Relaxed structures: ReTcO6

One point defect at a time was put into ReTcO6: O vacancy (next to 2 Re); Tc vacancy; Re-on-Tc antisite. The perfect cell has 32 atoms. Its lattice was held, and the atoms relaxed.

A neutral O vacancy (next to 2 Re) in ReTcO6 (P4/mmm), 32-atom cell, relaxed in PBEsol (VASP):
{"group": "I4/mmm", "cell": {"a": 10.591, "c": 7.491}, "sites": [["O", "2b", 0, 0, 0.5], ["O", "4c", 0, 0.5, 0], ["O", "8h", 0.2402, 0.2402, 0.5], ["O", "16k", 0.1256, 0.3744, 0.25], ["O", "16m", 0.1227, 0.1227, 0.2298], ["Re", "4d", 0, 0.5, 0.25], ["Re", "4e", 0, 0, 0.2546], ["Tc", "8f", 0.25, 0.25, 0.25]]}

A neutral Tc vacancy in ReTcO6 (P4/mmm), 32-atom cell, relaxed in PBEsol (VASP):
{"group": "I4/mmm", "cell": {"a": 10.591, "c": 7.491}, "sites": [["O", "4d", 0, 0.5, 0.25], ["O", "4e", 0, 0, 0.2666], ["O", "8f", 0.25, 0.25, 0.25], ["O", "8h", 0.1272, 0.1272, 0.5], ["O", "8h", 0.1277, 0.1277, 0], ["O", "16l", 0.1231, 0.3768, 0.5], ["Re", "8h", 0.2426, 0.2426, 0], ["Tc", "2b", 0, 0, 0.5], ["Tc", "4c", 0, 0.5, 0]]}

A neutral Re-on-Tc antisite in ReTcO6 (P4/mmm), 32-atom cell, relaxed in PBEsol (VASP):
{"group": "I4/mmm", "cell": {"a": 10.591, "c": 7.491}, "sites": [["O", "4d", 0, 0.5, 0.25], ["O", "4e", 0, 0, 0.2499], ["O", "8f", 0.25, 0.25, 0.25], ["O", "8h", 0.1244, 0.1244, 0.5], ["O", "8h", 0.1252, 0.1252, 0], ["O", "16l", 0.1249, 0.3745, 0.5], ["Re", "2a", 0, 0, 0], ["Re", "8h", 0.2486, 0.2486, 0.5], ["Tc", "2b", 0, 0, 0.5], ["Tc", "4c", 0, 0.5, 0]]}
